Relaxed structures: ScMn2Al5

One point defect at a time was put into ScMn2Al5: Sc vacancy; Al-on-Sc antisite. The perfect cell has 32 atoms. Its lattice was held, and the atoms relaxed.

A neutral Sc vacancy in ScMn2Al5 (I4/mmm), 32-atom cell, spin-polarized, relaxed in r2SCAN:
{"group": "C2/m", "cell": {"a": 11.267, "b": 11.267, "c": 8.301, "beta": 109.84}, "sites": [["Al", "4g", 0, 0.2376, 0], ["Al", "4i", 0.2377, 0, 0.0006], ["Al", "8j", 0.0557, 0.1241, 0.7284], ["Al", "8j", 0.0585, 0.3746, 0.7271], ["Al", "8j", 0.193, 0.1234, 0.2739], ["Al", "8j", 0.1934, 0.3736, 0.2713], ["Mn", "4i", 0.1204, 0.5, 0.4815], ["Mn", "4i", 0.1223, 0, 0.4906], ["Mn", "8j", 0.1279, 0.2496, 0.5117], ["Sc", "2b", 0, 0.5, 0], ["Sc", "4e", 0.25, 0.25, 0]]}

A neutral Sc vacancy in ScMn2Al5 (I4/mmm), 32-atom cell, spin-polarized, relaxed in PBEsol:
{"group": "C2/m", "cell": {"a": 11.089, "b": 11.089, "c": 8.208, "beta": 109.74}, "sites": [["Al", "4g", 0, 0.2338, 0], ["Al", "4i", 0.2336, 0, 0.0013], ["Al", "8j", 0.0534, 0.1245, 0.7176], ["Al", "8j", 0.0557, 0.3744, 0.7164], ["Al", "8j", 0.1959, 0.3737, 0.2801], ["Al", "8j", 0.1967, 0.1239, 0.2865], ["Mn", "4i", 0.1217, 0, 0.4933], ["Mn", "4i", 0.1221, 0.5, 0.4828], ["Mn", "8j", 0.1274, 0.2484, 0.5098], ["Sc", "2b", 0, 0.5, 0], ["Sc", "4e", 0.25, 0.25, 0]]}

A neutral Al-on-Sc antisite in ScMn2Al5 (I4/mmm), 32-atom cell, spin-polarized, relaxed in r2SCAN:
{"group": "C2/m", "cell": {"a": 11.267, "b": 11.267, "c": 8.301, "beta": 109.84}, "sites": [["Al", "2a", 0, 0, 0], ["Al", "4g", 0, 0.2468, 0], ["Al", "4i", 0.2468, 0, 0.0009], ["Al", "8j", 0.0552, 0.1244, 0.728], ["Al", "8j", 0.0577, 0.3746, 0.7254], ["Al", "8j", 0.1933, 0.3735, 0.272], ["Al", "8j", 0.1933, 0.1235, 0.2752], ["Mn", "4i", 0.1218, 0.5, 0.483], ["Mn", "4i", 0.1223, 0, 0.4942], ["Mn", "8j", 0.1278, 0.2487, 0.5115], ["Sc", "2b", 0, 0.5, 0], ["Sc", "4e", 0.25, 0.25, 0]]}

A neutral Al-on-Sc antisite in ScMn2Al5 (I4/mmm), 32-atom cell, spin-polarized, relaxed in PBEsol:
{"group": "C2/m", "cell": {"a": 11.089, "b": 11.089, "c": 8.208, "beta": 109.74}, "sites": [["Al", "2a", 0, 0, 0], ["Al", "4g", 0, 0.2471, 0], ["Al", "4i", 0.2477, 0, 0.0019], ["Al", "8j", 0.0531, 0.1247, 0.718], ["Al", "8j", 0.0552, 0.3744, 0.7151], ["Al", "8j", 0.1956, 0.3735, 0.2807], ["Al", "8j", 0.1967, 0.1239, 0.2866], ["Mn", "4i", 0.1219, 0, 0.4958], ["Mn", "4i", 0.123, 0.5, 0.4846], ["Mn", "8j", 0.1273, 0.2479, 0.5097], ["Sc", "2b", 0, 0.5, 0], ["Sc", "4e", 0.25, 0.25, 0]]}
